Relaxed structures: LiF

Films of LiF with (110) faces were cut to different thicknesses. Each has the bulk's composition, and bare surfaces. The in-plane lattice was held at the bulk's, and all atoms relaxed.

The (110) surface of LiF (Fm-3m), 4.3 Å film, relaxed in PBEsol:
6
Lattice="2.8339 0 0 0 4.0077 0 0 0 15.8339" pbc="T T F"
F 1.417 0 6.538
Li 1.417 2.004 6.632
Li 0 0 7.917
F 0 2.004 7.917
Li 1.417 2.004 9.202
F 1.417 0 9.296

The (110) surface of LiF (Fm-3m), 9.9 Å film, relaxed in PBEsol:
14
Lattice="2.8339 0 0 0 4.0077 0 0 0 21.5017" pbc="T T F"
F 1.417 0 6.538
Li 1.417 2.004 6.664
Li 0 0 7.826
F 0 2.004 7.892
F 1.417 0 9.34
Li 1.417 2.004 9.363
Li 0 0 10.751
F 0 2.004 10.751
Li 1.417 2.004 12.139
F 1.417 0 12.162
F 0 2.004 13.61
Li 0 0 13.676
Li 1.417 2.004 14.837
F 1.417 0 14.964

The (110) surface of LiF (Fm-3m), 9.9 Å film, relaxed in r2SCAN:
14
Lattice="2.8213 0 0 0 3.9899 0 0 0 21.5017" pbc="T T F"
F 1.411 0 6.556
Li 1.411 1.995 6.675
Li 0 0 7.843
F 0 1.995 7.907
F 1.411 0 9.345
Li 1.411 1.995 9.367
Li 0 0 10.751
F 0 1.995 10.751
Li 1.411 1.995 12.135
F 1.411 0 12.157
F 0 1.995 13.595
Li 0 0 13.659
Li 1.411 1.995 14.827
F 1.411 0 14.946

The (110) surface of LiF (Fm-3m), 15.6 Å film, relaxed in PBEsol:
22
Lattice="2.8339 0 0 0 4.0077 0 0 0 27.1695" pbc="T T F"
F 1.417 0 6.538
Li 1.417 2.004 6.665
Li 0 0 7.823
F 0 2.004 7.892
F 1.417 0 9.34
Li 1.417 2.004 9.369
Li 0 0 10.735
F 0 2.004 10.749
F 1.417 0 12.168
Li 1.417 2.004 12.173
Li 0 0 13.585
F 0 2.004 13.585
F 1.417 0 15.001
Li 1.417 2.004 14.996
Li 0 0 16.434
F 0 2.004 16.421
F 1.417 0 17.83
Li 1.417 2.004 17.8
Li 0 0 19.347
F 0 2.004 19.278
Li 1.417 2.004 20.504
F 1.417 0 20.632

The (110) surface of LiF (Fm-3m), 15.6 Å film, relaxed in r2SCAN:
22
Lattice="2.8213 0 0 0 3.9899 0 0 0 27.1695" pbc="T T F"
F 1.411 0 6.567
Li 1.411 1.995 6.688
Li 0 0 7.852
F 0 1.995 7.919
F 1.411 0 9.356
Li 1.411 1.995 9.384
Li 0 0 10.749
F 0 1.995 10.762
F 1.411 0 12.174
Li 1.411 1.995 12.179
Li 0 0 13.585
F 0 1.995 13.585
F 1.411 0 14.996
Li 1.411 1.995 14.991
Li 0 0 16.421
F 0 1.995 16.408
F 1.411 0 17.813
Li 1.411 1.995 17.785
Li 0 0 19.317
F 0 1.995 19.25
Li 1.411 1.995 20.481
F 1.411 0 20.602

The (110) surface of LiF (Fm-3m), 21.3 Å film, relaxed in PBEsol:
30
Lattice="2.8339 0 0 0 4.0077 0 0 0 32.8373" pbc="T T F"
F 1.417 0 6.538
Li 1.417 2.004 6.666
Li 0 0 7.823
F 0 2.004 7.893
F 1.417 0 9.341
Li 1.417 2.004 9.37
Li 0 0 10.735
F 0 2.004 10.75
F 1.417 0 12.169
Li 1.417 2.004 12.175
Li 0 0 13.582
F 0 2.004 13.585
F 1.417 0 15.002
Li 1.417 2.004 15.003
Li 0 0 16.419
F 0 2.004 16.419
F 1.417 0 17.835
Li 1.417 2.004 17.835
Li 0 0 19.255
F 0 2.004 19.252
F 1.417 0 20.669
Li 1.417 2.004 20.663
Li 0 0 22.102
F 0 2.004 22.088
F 1.417 0 23.497
Li 1.417 2.004 23.468
F 0 2.004 24.945
Li 0 0 25.014
Li 1.417 2.004 26.171
F 1.417 0 26.299

The (110) surface of LiF (Fm-3m), 21.3 Å film, relaxed in r2SCAN:
30
Lattice="2.8213 0 0 0 3.9899 0 0 0 32.8373" pbc="T T F"
F 1.411 0 6.577
Li 1.411 1.995 6.698
Li 0 0 7.862
F 0 1.995 7.929
F 1.411 0 9.366
Li 1.411 1.995 9.394
Li 0 0 10.758
F 0 1.995 10.771
F 1.411 0 12.184
Li 1.411 1.995 12.19
Li 0 0 13.593
F 0 1.995 13.596
F 1.411 0 15.007
Li 1.411 1.995 15.008
Li 0 0 16.419
F 0 1.995 16.419
F 1.411 0 17.83
Li 1.411 1.995 17.829
Li 0 0 19.244
F 0 1.995 19.242
Li 1.411 1.995 20.647
F 1.411 0 20.653
Li 0 0 22.079
F 0 1.995 22.066
Li 1.411 1.995 23.443
F 1.411 0 23.472
F 0 1.995 24.909
Li 0 0 24.975
Li 1.411 1.995 26.139
F 1.411 0 26.261
